Relaxed structures: In2O3

In In2O3, one In atom in 16 was replaced by Fe, Te or Bi. All runs used one cell of 40 atoms, in which the atoms and the lattice relaxed.

In2O3 (R-3c), relaxed in r2SCAN (our DFT code):
{"group": "R-3c", "cell": {"a": 5.508, "c": 14.562}, "sites": [["In", "12c", 0, 0, 0.143], ["O", "18e", 0, 0.2966, 0.25]]}

In2O3 (R-3c), relaxed in vdW-DF3-opt1 (Quantum ESPRESSO):
{"group": "R-3c", "cell": {"a": 5.518, "c": 14.499}, "sites": [["In", "12c", 0, 0, 0.142], ["O", "18e", 0, 0.2958, 0.75]]}

In2O3 (R-3c), relaxed in r2SCAN+rVV10 (our DFT code):
{"group": "R-3c", "cell": {"a": 5.497, "c": 14.488}, "sites": [["In", "12c", 0, 0, 0.1426], ["O", "18e", 0, 0.2963, 0.75]]}

Fe substituting for In in In2O3 (R-3c), 1 in 16, spin-polarized, relaxed in r2SCAN (our DFT code):
{"group": "R3", "cell": {"a": 10.963, "c": 14.513}, "sites": [["Fe", "3a", 0, 0, 0.6434], ["In", "3a", 0, 0, 0.1427], ["In", "3a", 0, 0, 0.3573], ["In", "3a", 0, 0, 0.855], ["In", "9b", 0.0008, 0.5003, 0.6434], ["In", "9b", 0.0042, 0.5025, 0.3571], ["In", "9b", 0.1659, 0.8325, 0.4761], ["In", "9b", 0.168, 0.3367, 0.1917], ["O", "9b", 0.0014, 0.15, 0.2504], ["O", "9b", 0.0172, 0.1722, 0.5854], ["O", "9b", 0.0172, 0.8316, 0.0837], ["O", "9b", 0.0182, 0.3337, 0.0842], ["O", "9b", 0.0194, 0.685, 0.5826], ["O", "9b", 0.1464, 0.143, 0.7471], ["O", "9b", 0.166, 0.4796, 0.583], ["O", "9b", 0.1662, 0.6851, 0.0827]]}

Fe substituting for In in In2O3 (R-3c), 1 in 16, spin-polarized, relaxed in PBEsol (our DFT code):
{"group": "R3", "cell": {"a": 10.972, "c": 14.486}, "sites": [["Fe", "3a", 0, 0, 0.6419], ["In", "3a", 0, 0, 0.1422], ["In", "3a", 0, 0, 0.3577], ["In", "3a", 0, 0, 0.855], ["In", "9b", 0.0009, 0.5003, 0.6429], ["In", "9b", 0.0044, 0.5028, 0.3576], ["In", "9b", 0.1659, 0.8322, 0.4756], ["In", "9b", 0.1679, 0.3367, 0.1921], ["O", "9b", 0.0013, 0.1497, 0.2504], ["O", "9b", 0.0174, 0.1715, 0.5854], ["O", "9b", 0.0177, 0.8315, 0.0838], ["O", "9b", 0.0184, 0.3338, 0.0841], ["O", "9b", 0.0197, 0.6854, 0.5827], ["O", "9b", 0.1461, 0.1425, 0.747], ["O", "9b", 0.1661, 0.4791, 0.5832], ["O", "9b", 0.1662, 0.6855, 0.0828]]}

Fe substituting for In in In2O3 (R-3c), 1 in 16, spin-polarized, relaxed in r2SCAN+rVV10 (our DFT code):
{"group": "R3", "cell": {"a": 10.943, "c": 14.439}, "sites": [["Fe", "3a", 0, 0, 0.6433], ["In", "3a", 0, 0, 0.1424], ["In", "3a", 0, 0, 0.3577], ["In", "3a", 0, 0, 0.8554], ["In", "9b", 0.0008, 0.5003, 0.6431], ["In", "9b", 0.0041, 0.5026, 0.3574], ["In", "9b", 0.1659, 0.8326, 0.4758], ["In", "9b", 0.168, 0.3367, 0.192], ["O", "9b", 0.0014, 0.1499, 0.2504], ["O", "9b", 0.0173, 0.8315, 0.0838], ["O", "9b", 0.0175, 0.1723, 0.5852], ["O", "9b", 0.0183, 0.3336, 0.0841], ["O", "9b", 0.0196, 0.685, 0.5826], ["O", "9b", 0.1463, 0.1427, 0.7469], ["O", "9b", 0.166, 0.4795, 0.583], ["O", "9b", 0.1661, 0.6853, 0.0827]]}

Fe substituting for In in In2O3 (R-3c), 1 in 16, spin-polarized, relaxed in HSE06 (our DFT code):
{"group": "R3", "cell": {"a": 10.933, "c": 14.515}, "sites": [["Fe", "3a", 0, 0, 0.6444], ["In", "3a", 0, 0, 0.1428], ["In", "3a", 0, 0, 0.357], ["In", "3a", 0, 0, 0.8551], ["In", "9b", 0.0007, 0.5003, 0.6436], ["In", "9b", 0.004, 0.5023, 0.3568], ["In", "9b", 0.166, 0.8325, 0.4762], ["In", "9b", 0.1681, 0.3368, 0.1915], ["O", "9b", 0.0014, 0.1503, 0.2504], ["O", "9b", 0.0169, 0.1723, 0.5856], ["O", "9b", 0.0169, 0.8316, 0.0836], ["O", "9b", 0.0181, 0.3338, 0.0842], ["O", "9b", 0.0193, 0.6847, 0.5824], ["O", "9b", 0.1464, 0.1431, 0.747], ["O", "9b", 0.1658, 0.4799, 0.5828], ["O", "9b", 0.1661, 0.6847, 0.0827]]}

Te substituting for In in In2O3 (R-3c), 1 in 16, relaxed in r2SCAN (our DFT code):
{"group": "R3", "cell": {"a": 11.118, "c": 14.536}, "sites": [["In", "3a", 0, 0, 0.144], ["In", "3a", 0, 0, 0.3585], ["In", "3a", 0, 0, 0.8642], ["In", "9b", 0.0001, 0.4968, 0.1422], ["In", "9b", 0.0029, 0.5038, 0.8575], ["In", "9b", 0.1674, 0.8313, 0.9758], ["In", "9b", 0.1681, 0.3402, 0.6903], ["O", "9b", 0.0004, 0.1472, 0.2508], ["O", "9b", 0.0007, 0.859, 0.7441], ["O", "9b", 0.0011, 0.3547, 0.7505], ["O", "9b", 0.0161, 0.1963, 0.5878], ["O", "9b", 0.0188, 0.8343, 0.0826], ["O", "9b", 0.0228, 0.6866, 0.5815], ["O", "9b", 0.1651, 0.4833, 0.5808], ["O", "9b", 0.1653, 0.683, 0.085], ["Te", "3a", 0, 0, 0.6465]]}

Te substituting for In in In2O3 (R-3c), 1 in 16, relaxed in PBEsol (our DFT code):
{"group": "R3", "cell": {"a": 11.114, "c": 14.542}, "sites": [["In", "3a", 0, 0, 0.1436], ["In", "3a", 0, 0, 0.3585], ["In", "3a", 0, 0, 0.8644], ["In", "9b", 0.0026, 0.5033, 0.8572], ["In", "9b", 0.1644, 0.3335, 0.4752], ["In", "9b", 0.1673, 0.8313, 0.9754], ["In", "9b", 0.1683, 0.3398, 0.6907], ["O", "9b", 0.0004, 0.3541, 0.7503], ["O", "9b", 0.0005, 0.1472, 0.2505], ["O", "9b", 0.0017, 0.8583, 0.7461], ["O", "9b", 0.0165, 0.1931, 0.5868], ["O", "9b", 0.0195, 0.8346, 0.0825], ["O", "9b", 0.0225, 0.6871, 0.5819], ["O", "9b", 0.1649, 0.482, 0.5813], ["O", "9b", 0.1654, 0.6837, 0.0846], ["Te", "3a", 0, 0, 0.6461]]}

Te substituting for In in In2O3 (R-3c), 1 in 16, relaxed in r2SCAN+rVV10 (our DFT code):
{"group": "R3", "cell": {"a": 11.098, "c": 14.446}, "sites": [["In", "3a", 0, 0, 0.1437], ["In", "3a", 0, 0, 0.359], ["In", "3a", 0, 0, 0.8641], ["In", "9b", 0.003, 0.5039, 0.8579], ["In", "9b", 0.1636, 0.3335, 0.4751], ["In", "9b", 0.1675, 0.8315, 0.9755], ["In", "9b", 0.1683, 0.3401, 0.6909], ["O", "9b", 0.0004, 0.147, 0.2509], ["O", "9b", 0.0005, 0.859, 0.7439], ["O", "9b", 0.0011, 0.3549, 0.7506], ["O", "9b", 0.0161, 0.1965, 0.588], ["O", "9b", 0.0191, 0.8344, 0.0826], ["O", "9b", 0.023, 0.6867, 0.5815], ["O", "9b", 0.1651, 0.4831, 0.5807], ["O", "9b", 0.1653, 0.6832, 0.0851], ["Te", "3a", 0, 0, 0.6451]]}

Te substituting for In in In2O3 (R-3c), 1 in 16, relaxed in HSE06 (our DFT code):
{"group": "R3", "cell": {"a": 11.09, "c": 14.55}, "sites": [["In", "3a", 0, 0, 0.1442], ["In", "3a", 0, 0, 0.3582], ["In", "3a", 0, 0, 0.865], ["In", "9b", 0.0009, 0.4967, 0.1429], ["In", "9b", 0.0028, 0.5036, 0.8574], ["In", "9b", 0.1673, 0.831, 0.9761], ["In", "9b", 0.1678, 0.3402, 0.6897], ["O", "9b", 0.0002, 0.1473, 0.2507], ["O", "9b", 0.0003, 0.8595, 0.7434], ["O", "9b", 0.0011, 0.3545, 0.7504], ["O", "9b", 0.0159, 0.1967, 0.5878], ["O", "9b", 0.0181, 0.8338, 0.0825], ["O", "9b", 0.0227, 0.6864, 0.5813], ["O", "9b", 0.165, 0.4838, 0.5807], ["O", "9b", 0.1651, 0.6825, 0.0849], ["Te", "3a", 0, 0, 0.6489]]}

Bi substituting for In in In2O3 (R-3c), 1 in 16, relaxed in r2SCAN (our DFT code):
{"group": "R3", "cell": {"a": 11.092, "c": 14.598}, "sites": [["Bi", "3a", 0, 0, 0.6353], ["In", "3a", 0, 0, 0.1434], ["In", "3a", 0, 0, 0.3572], ["In", "3a", 0, 0, 0.8577], ["In", "9b", 0.0044, 0.5027, 0.8559], ["In", "9b", 0.1663, 0.3354, 0.4761], ["In", "9b", 0.1669, 0.8331, 0.9758], ["In", "9b", 0.1687, 0.3386, 0.6905], ["O", "9b", 0.0008, 0.3531, 0.749], ["O", "9b", 0.0013, 0.6491, 0.2511], ["O", "9b", 0.0035, 0.851, 0.7518], ["O", "9b", 0.0186, 0.2023, 0.5827], ["O", "9b", 0.0195, 0.835, 0.0834], ["O", "9b", 0.1478, 0.0021, 0.25], ["O", "9b", 0.1671, 0.6842, 0.0853], ["O", "9b", 0.1684, 0.4855, 0.5838]]}

Bi substituting for In in In2O3 (R-3c), 1 in 16, relaxed in PBEsol (our DFT code):
{"group": "R3", "cell": {"a": 11.098, "c": 14.585}, "sites": [["Bi", "3a", 0, 0, 0.6362], ["In", "3a", 0, 0, 0.1432], ["In", "3a", 0, 0, 0.3575], ["In", "3a", 0, 0, 0.8587], ["In", "9b", 0.0042, 0.5025, 0.8561], ["In", "9b", 0.1665, 0.3352, 0.4757], ["In", "9b", 0.1669, 0.8328, 0.9754], ["In", "9b", 0.1687, 0.3386, 0.6909], ["O", "9b", 0.0005, 0.3531, 0.7489], ["O", "9b", 0.0015, 0.6488, 0.2511], ["O", "9b", 0.0037, 0.8514, 0.7521], ["O", "9b", 0.019, 0.2013, 0.5824], ["O", "9b", 0.0199, 0.8352, 0.0833], ["O", "9b", 0.1474, 0.0018, 0.2499], ["O", "9b", 0.167, 0.6846, 0.085], ["O", "9b", 0.1681, 0.4847, 0.5838]]}

Bi substituting for In in In2O3 (R-3c), 1 in 16, relaxed in vdW-DF3-opt1 (Quantum ESPRESSO):
{"group": "R3", "cell": {"a": 11.113, "c": 14.542}, "sites": [["Bi", "3a", 0, 0, 0.6351], ["In", "3a", 0, 0, 0.1426], ["In", "3a", 0, 0, 0.358], ["In", "3a", 0, 0, 0.859], ["In", "9b", 0.0044, 0.5027, 0.8567], ["In", "9b", 0.1664, 0.3353, 0.4752], ["In", "9b", 0.1669, 0.8329, 0.9749], ["In", "9b", 0.1688, 0.3387, 0.6915], ["O", "9b", 0.0006, 0.3534, 0.749], ["O", "9b", 0.0014, 0.6487, 0.2512], ["O", "9b", 0.0037, 0.8514, 0.752], ["O", "9b", 0.0191, 0.2021, 0.5826], ["O", "9b", 0.02, 0.8352, 0.0833], ["O", "9b", 0.1474, 0.0019, 0.2499], ["O", "9b", 0.1671, 0.6846, 0.0852], ["O", "9b", 0.1682, 0.4848, 0.5838]]}

Bi substituting for In in In2O3 (R-3c), 1 in 16, relaxed in r2SCAN+rVV10 (our DFT code):
{"group": "R3", "cell": {"a": 11.073, "c": 14.514}, "sites": [["Bi", "3a", 0, 0, 0.6342], ["In", "3a", 0, 0, 0.143], ["In", "3a", 0, 0, 0.3575], ["In", "3a", 0, 0, 0.8577], ["In", "9b", 0.0045, 0.5029, 0.8564], ["In", "9b", 0.1663, 0.3355, 0.4757], ["In", "9b", 0.1669, 0.3338, 0.9755], ["In", "9b", 0.1687, 0.3386, 0.6909], ["O", "9b", 0.0008, 0.3535, 0.7492], ["O", "9b", 0.0012, 0.6488, 0.2511], ["O", "9b", 0.0034, 0.8512, 0.7514], ["O", "9b", 0.0186, 0.2029, 0.5831], ["O", "9b", 0.0196, 0.835, 0.0834], ["O", "9b", 0.1477, 0.0022, 0.25], ["O", "9b", 0.1671, 0.6842, 0.0855], ["O", "9b", 0.1685, 0.4855, 0.5837]]}

Bi substituting for In in In2O3 (R-3c), 1 in 16, relaxed in HSE06 (our DFT code):
{"group": "R3", "cell": {"a": 11.06, "c": 14.61}, "sites": [["Bi", "3a", 0, 0, 0.6367], ["In", "3a", 0, 0, 0.1438], ["In", "3a", 0, 0, 0.357], ["In", "3a", 0, 0, 0.8579], ["In", "9b", 0.0043, 0.5026, 0.8556], ["In", "9b", 0.1662, 0.3351, 0.4763], ["In", "9b", 0.1669, 0.3339, 0.976], ["In", "9b", 0.1688, 0.3386, 0.6902], ["O", "9b", 0.0009, 0.3528, 0.7488], ["O", "9b", 0.0014, 0.6495, 0.2512], ["O", "9b", 0.0033, 0.8504, 0.7519], ["O", "9b", 0.0186, 0.2018, 0.5823], ["O", "9b", 0.0192, 0.835, 0.0835], ["O", "9b", 0.148, 0.002, 0.25], ["O", "9b", 0.1672, 0.6841, 0.0852], ["O", "9b", 0.1684, 0.4858, 0.5839]]}
